Cubic TiOsAl2 from first principles

The starting structure is a calculated one from the Open Quantum Materials Database.

VASP relaxed the cell in r2SCAN, with PBE PAW potentials (Al, Ti_sv, Os), a 450 eV cutoff, Gaussian smearing of 0.1 eV. That geometry also served for the hybrid HSE06 (VASP) and PBEsol+SOC (VASP). A copy was also relaxed with PBEsol (Quantum ESPRESSO).

Computing times, on virtual CPUs of a shared Intel Xeon server
Method | k-points | One run
r2SCAN (VASP) | 11×11×11 | not given
r2SCAN (GPAW) | 11×11×11 | 99 s on 2 CPUs
PBEsol (Quantum ESPRESSO) | 11×11×11 | not given
PBEsol+SOC (VASP) | 11×11×11 | not given
LAK (VASP) | 11×11×11 | not given
HSE06 (VASP) | 10×10×10 | not given
CAM-B3LYP (VASP) | 4×4×4 | not given
RPA@r2SCAN (VASP) | n/a | not given
PBEsol+DMFT (w2dynamics) | 18×18×18 | not given
One run is the wall time to compute the 4-atom cell from scratch, at fixed geometry with those k-points, plus any analysis of its bands, orbitals and charges, which differs between methods. HSE06 (VASP) takes its exact exchange from every second k-point along each axis. Semilocal runs correct the energies, forces and stresses of CAM-B3LYP (VASP) for a coarse k-mesh, and a single run's time leaves them out. The RPA's time for a cell covers about twenty starts of its program, on the primitive cell and several k-meshes, which count as one run. DMFT's k-points and times are for primitive cells, which can have fewer atoms, and one run covers its bands and all the iterations of its loop.

Cubic, F-43m (No. 216), with a = 6.123 Å
Al 4b (0, 0, 1/2), 4d (1/4, 1/4, 3/4)
Ti 4a (0, 0, 0)
Os 4c (1/4, 1/4, 1/4)

At 0 K, BEEF-vdW in the program VASP finds no imaginary vibration at the zone centre, though the machine-learned potential SevenNet-l3i5 finds it unstable against strain. The RPA's numerical error is about 5 meV per atom in a crystal with a clear gap and 15 in one without, or at times three times that, so it doesn't resolve smaller differences. In RPA@r2SCAN (VASP), at the r2SCAN geometry, this crystal's formation energy from the elements is −0.502 eV/atom.

Property | r2SCAN | HSE06 | PBEsol | PBEsol+SOC
Band gap (eV) | 0.51 | 0.77 | 0.34 | 0.29
Formation energy (eV/atom) | −0.615 | n/a | −0.508 | n/a
Volume per atom (Å³) | 14.35 | n/a | 14.22 | n/a
Harmonic-mean electron mass (m_e) | 0.367 | n/a | 0.356 | n/a
Harmonic-mean hole mass (m_e) | 0.55 | n/a | 0.56 | n/a

In r2SCAN the gap is direct; the valence edge is mainly Ti d and Os d; the conduction edge is mainly Ti d and Al s. CAM-B3LYP typically makes a semiconductor's gap 2.5 eV too wide. The hybrid CAM-B3LYP in the program VASP disagrees on the band gap, giving 3.09 eV. Dynamical mean-field theory (PBEsol+DMFT in w2dynamics; U = 3.7 eV and J = 0.57 eV on Ti d) describes the paramagnet at 600 K. Such results depend on U and J, and a gap is typically 0.6 eV off. The paramagnet is an insulator, whose states are 44% Ti d just below the gap and 63% just above. It has a gap of about 0.3 eV and no large unscreened d moment.